Relaxed structures: WP2

A uniaxial stress strained WP2 along [001]. Positive strain is tensile. The atoms and the rest of the lattice relaxed, so that the only stress is the imposed one.

WP2 (C2/m), +1% uniaxial strain along [001], relaxed in PBEsol (GPAW):
{"group": "C2/m", "cell": {"a": 8.462, "b": 3.143, "c": 7.526, "beta": 119.49}, "sites": [["P", "4i", 0.1016, 0.5, 0.4001], ["P", "4i", 0.1386, 0, 0.0238], ["W", "4i", 0.1578, 0, 0.7066]]}

WP2 (C2/m), +2% uniaxial strain along [001], relaxed in PBEsol (GPAW):
{"group": "C2/m", "cell": {"a": 8.458, "b": 3.135, "c": 7.601, "beta": 119.75}, "sites": [["P", "4i", 0.1019, 0.5, 0.4007], ["P", "4i", 0.1385, 0, 0.023], ["W", "4i", 0.1582, 0, 0.7071]]}

WP2 (C2/m), +3% uniaxial strain along [001], relaxed in PBEsol (GPAW):
{"group": "C2/m", "cell": {"a": 8.459, "b": 3.127, "c": 7.675, "beta": 120.0}, "sites": [["P", "4i", 0.1021, 0.5, 0.4012], ["P", "4i", 0.1385, 0, 0.0223], ["W", "4i", 0.1585, 0, 0.7076]]}

WP2 (C2/m), +3% uniaxial strain along [001], other dimensions held, relaxed in PBEsol (GPAW):
{"group": "C2/m", "cell": {"a": 8.528, "b": 3.151, "c": 7.676, "beta": 119.94}, "sites": [["P", "4i", 0.1014, 0.5, 0.4011], ["P", "4i", 0.1387, 0, 0.0231], ["W", "4i", 0.1581, 0, 0.7074]]}
